Relaxed structures: V2CB

The outermost plane of V on both faces of a (110) film of V2CB was replaced by Ti, Cr or Nb. The film has 16 atoms in its cell. They relaxed, at the in-plane lattice that an earlier step gave it.

A (110) film of V2CB, about 8 Å thick ({100} on the underlying cubic axes), relaxed in PBE (VASP):
16
Lattice="4.2115 0 0 0 4.2287 0 0 0 19.3299" pbc="T T F"
B 2.106 2.114 6.377
C 0 0 6.457
V 2.106 0 6.572
V 0 2.114 6.661
B 2.106 0 8.611
C 0 2.114 8.604
V 2.106 2.114 8.623
V 0 0 8.657
C 0 0 10.726
V 2.106 0 10.707
V 0 2.114 10.673
B 2.106 2.114 10.718
V 0 0 12.669
V 2.106 2.114 12.758
C 0 2.114 12.873
B 2.106 0 12.953

A (110) film of V2CB, about 8 Å thick ({100} on the underlying cubic axes), with Ti for the outermost V, relaxed in PBE (VASP):
16
Lattice="4.2115 0 0 0 4.2287 0 0 0 19.5992" pbc="T T F"
C 0 0 6.493
B 2.106 2.114 6.486
Ti 2.106 0 6.571
Ti 0 2.114 6.691
V 2.106 2.114 8.715
V 0 0 8.76
B 2.106 0 8.775
C 0 2.114 8.776
C 0 0 10.823
V 0 2.114 10.839
B 2.106 2.114 10.825
V 2.106 0 10.884
Ti 0 0 12.908
Ti 2.106 2.114 13.028
B 2.106 0 13.113
C 0 2.114 13.107

A (110) film of V2CB, about 8 Å thick ({100} on the underlying cubic axes), with Cr for the outermost V, spin-polarized, relaxed in PBE (VASP):
16
Lattice="4.2115 0 0 0 4.2287 0 0 0 19.5992" pbc="T T F"
B 2.106 2.114 6.532
C 0 0 6.654
Cr 2.106 0 6.775
Cr 0 2.114 6.847
B 2.106 0 8.735
C 0 2.114 8.726
V 0 0 8.784
V 2.106 2.114 8.77
V 2.106 0 10.829
V 0 2.114 10.815
C 0 0 10.873
B 2.106 2.114 10.865
Cr 0 0 12.753
Cr 2.106 2.114 12.824
C 0 2.114 12.946
B 2.106 0 13.067

A (110) film of V2CB, about 8 Å thick ({100} on the underlying cubic axes), with Nb for the outermost V, relaxed in PBE (VASP):
16
Lattice="4.2115 0 0 0 4.2287 0 0 0 19.5992" pbc="T T F"
B 2.106 2.114 6.285
C 0 0 6.416
Nb 2.106 0 6.559
Nb 0 2.114 6.673
B 2.106 0 8.744
V 0 0 8.814
C 0 2.114 8.754
V 2.106 2.114 8.765
C 0 0 10.845
V 2.106 0 10.834
V 0 2.114 10.786
B 2.106 2.114 10.855
Nb 0 0 12.927
Nb 2.106 2.114 13.04
C 0 2.114 13.183
B 2.106 0 13.314
